Relaxed structures: Al4GeO4

In Al4GeO4, every Al atom was replaced by Sc, Ga or In. Each began in the structure of Al4GeO4, and the atoms and the lattice relaxed within its symmetry.

Ga4GeO4 (Cmc21), relaxed in PBEsol (VASP):
{"group": "Cmc2_1", "cell": {"a": 6.419, "b": 9.272, "c": 10.227}, "sites": [["Ga", "4a", 0, 0.059, 0.0105], ["Ga", "4a", 0, 0.441, 0.9292], ["Ga", "8b", 0.2131, 0.3365, 0.194], ["Ge", "4a", 0, 0.2123, 0.8238], ["O", "4a", 0, 0.2048, 0.1418], ["O", "4a", 0, 0.4202, 0.2996], ["O", "8b", 0.242, 0.4576, 0.0432]]}

Ga4GeO4 (Cmc21), relaxed in r2SCAN (VASP):
{"group": "Cmc2_1", "cell": {"a": 6.426, "b": 9.241, "c": 10.24}, "sites": [["Ga", "4a", 0, 0.0579, 0.0103], ["Ga", "4a", 0, 0.44, 0.9291], ["Ga", "8b", 0.2127, 0.336, 0.1944], ["Ge", "4a", 0, 0.2112, 0.8233], ["O", "4a", 0, 0.2039, 0.1415], ["O", "4a", 0, 0.4202, 0.2997], ["O", "8b", 0.2415, 0.457, 0.0433]]}

In4GeO4 (Cmc21), relaxed in PBEsol (VASP):
{"group": "Cmc2_1", "cell": {"a": 7.084, "b": 10.011, "c": 11.244}, "sites": [["Ge", "4a", 0, 0.2158, 0.8237], ["In", "4a", 0, 0.0596, 0.0049], ["In", "4a", 0, 0.4414, 0.9349], ["In", "8b", 0.2191, 0.3364, 0.1966], ["O", "4a", 0, 0.2163, 0.1305], ["O", "4a", 0, 0.4176, 0.3011], ["O", "8b", 0.243, 0.4614, 0.0454]]}

In4GeO4 (Cmc21), relaxed in r2SCAN (VASP):
{"group": "Cmc2_1", "cell": {"a": 7.103, "b": 9.973, "c": 11.268}, "sites": [["Ge", "4a", 0, 0.2138, 0.8235], ["In", "4a", 0, 0.0578, 0.0053], ["In", "4a", 0, 0.4408, 0.9339], ["In", "8b", 0.2184, 0.3349, 0.1967], ["O", "4a", 0, 0.2133, 0.132], ["O", "4a", 0, 0.4172, 0.3009], ["O", "8b", 0.2422, 0.4599, 0.0451]]}

Ga4GeO4 (Cmc21), held on the lattice of Al4GeO4, relaxed in HSE06 (VASP):
{"group": "Cmc2_1", "cell": {"a": 6.206, "b": 9.054, "c": 9.993}, "sites": [["Ga", "4a", 0, 0.0531, 0.0085], ["Ga", "4a", 0, 0.4425, 0.9268], ["Ga", "8b", 0.2147, 0.3288, 0.1929], ["Ge", "4a", 0, 0.2132, 0.8261], ["O", "4a", 0, 0.1929, 0.1458], ["O", "4a", 0, 0.4147, 0.3006], ["O", "8b", 0.2414, 0.4527, 0.0428]]}

Ga4GeO4 (Cmc21), held on the lattice of Al4GeO4, relaxed in PBEsol (VASP):
{"group": "Cmc2_1", "cell": {"a": 6.233, "b": 9.027, "c": 10.012}, "sites": [["Ga", "4a", 0, 0.052, 0.0073], ["Ga", "4a", 0, 0.4423, 0.9265], ["Ga", "8b", 0.2151, 0.3276, 0.1928], ["Ge", "4a", 0, 0.2127, 0.8258], ["O", "4a", 0, 0.1906, 0.1466], ["O", "4a", 0, 0.4119, 0.302], ["O", "8b", 0.2407, 0.4527, 0.0427]]}

Ga4GeO4 (Cmc21), held on the lattice of Al4GeO4, relaxed in r2SCAN (VASP):
{"group": "Cmc2_1", "cell": {"a": 6.205, "b": 9.005, "c": 9.981}, "sites": [["Ga", "4a", 0, 0.0514, 0.0068], ["Ga", "4a", 0, 0.4418, 0.9262], ["Ga", "8b", 0.2154, 0.3264, 0.193], ["Ge", "4a", 0, 0.2126, 0.8258], ["O", "4a", 0, 0.1889, 0.1469], ["O", "4a", 0, 0.4117, 0.302], ["O", "8b", 0.2405, 0.452, 0.0428]]}
